Relaxed structures: SiO2

In SiO2, every Si atom was replaced by Ti, Ge or Sn. Each began in the structure of SiO2, and the atoms and the lattice relaxed within its symmetry.

GeO2 (Fd-3m), unstable to distortion according to a learned potential, relaxed in PBEsol (VASP):
{"group": "Fd-3m", "origin": 2, "cell": {"a": 7.938}, "sites": [["Ge", "8a", 0.125, 0.125, 0.125], ["O", "16c", 0, 0, 0]]}

SnO2 (Fd-3m), unstable to distortion according to a learned potential, relaxed in PBEsol (VASP):
{"group": "Fd-3m", "origin": 2, "cell": {"a": 8.844}, "sites": [["O", "16c", 0, 0, 0], ["Sn", "8a", 0.125, 0.125, 0.125]]}
